Relaxed structures: V2MoMn

In V2MoMn, a fraction x of the Mn atoms was replaced by Fe. Every composition used one cell of 8 atoms with 2 of these sites, and the atoms and the lattice relaxed.

V2MoMn (Pmma), relaxed in PBEsol:
{"group": "Pmma", "cell": {"a": 4.173, "b": 2.942, "c": 8.321}, "sites": [["Mn", "2f", 0.25, 0.5, 0.1176], ["Mo", "2f", 0.25, 0.5, 0.6322], ["V", "2e", 0.25, 0, 0.3652], ["V", "2e", 0.25, 0, 0.8869]]}

V2MoMn (Pmma), relaxed in r2SCAN+rVV10:
{"group": "Pmma", "cell": {"a": 4.184, "b": 2.952, "c": 8.371}, "sites": [["Mn", "2f", 0.25, 0.5, 0.1176], ["Mo", "2f", 0.25, 0.5, 0.632], ["V", "2e", 0.25, 0, 0.3646], ["V", "2e", 0.25, 0, 0.8872]]}

V2MoMn (Pmma), relaxed in HSE12:
{"group": "Pmma", "cell": {"a": 4.157, "b": 2.934, "c": 8.393}, "sites": [["Mn", "2f", 0.25, 0.5, 0.1172], ["Mo", "2f", 0.25, 0.5, 0.6315], ["V", "2e", 0.25, 0, 0.3635], ["V", "2e", 0.25, 0, 0.8884]]}

V2MoMn (Pmma), relaxed in HSE06:
{"group": "Pmma", "cell": {"a": 4.165, "b": 2.939, "c": 8.384}, "sites": [["Mn", "2f", 0.25, 0.5, 0.1172], ["Mo", "2f", 0.25, 0.5, 0.6316], ["V", "2e", 0.25, 0, 0.3637], ["V", "2e", 0.25, 0, 0.8882]]}

V4Mo2MnFe (Pmm2), relaxed in r2SCAN+rVV10:
{"group": "Pmm2", "cell": {"a": 2.951, "b": 4.174, "c": 8.366}, "sites": [["Fe", "1d", 0.5, 0.5, 0.117], ["Mn", "1c", 0.5, 0, 0.8849], ["Mo", "1c", 0.5, 0, 0.3657], ["Mo", "1d", 0.5, 0.5, 0.6326], ["V", "1a", 0, 0, 0.1132], ["V", "1a", 0, 0, 0.6341], ["V", "1b", 0, 0.5, 0.3676], ["V", "1b", 0, 0.5, 0.8849]]}

V4Mo2MnFe (Pmm2), relaxed in HSE12:
{"group": "Pmm2", "cell": {"a": 2.945, "b": 4.147, "c": 8.39}, "sites": [["Fe", "1d", 0.5, 0.5, 0.1174], ["Mn", "1c", 0.5, 0, 0.8852], ["Mo", "1c", 0.5, 0, 0.3655], ["Mo", "1d", 0.5, 0.5, 0.6323], ["V", "1a", 0, 0, 0.1132], ["V", "1a", 0, 0, 0.6351], ["V", "1b", 0, 0.5, 0.3672], ["V", "1b", 0, 0.5, 0.8841]]}

V4Mo2MnFe (Pmm2), relaxed in HSE06:
{"group": "Pmm2", "cell": {"a": 2.944, "b": 4.152, "c": 8.392}, "sites": [["Fe", "1d", 0.5, 0.5, 0.1171], ["Mn", "1c", 0.5, 0, 0.8854], ["Mo", "1c", 0.5, 0, 0.3655], ["Mo", "1d", 0.5, 0.5, 0.6324], ["V", "1a", 0, 0, 0.1131], ["V", "1a", 0, 0, 0.6349], ["V", "1b", 0, 0.5, 0.3674], ["V", "1b", 0, 0.5, 0.8844]]}

V2MoFe (Pmma), spin-polarized, relaxed in PBEsol:
{"group": "Pmma", "cell": {"a": 4.141, "b": 2.973, "c": 8.27}, "sites": [["Fe", "2f", 0.25, 0.5, 0.1147], ["Mo", "2f", 0.25, 0.5, 0.6348], ["V", "2e", 0.25, 0, 0.3689], ["V", "2e", 0.25, 0, 0.8847]]}
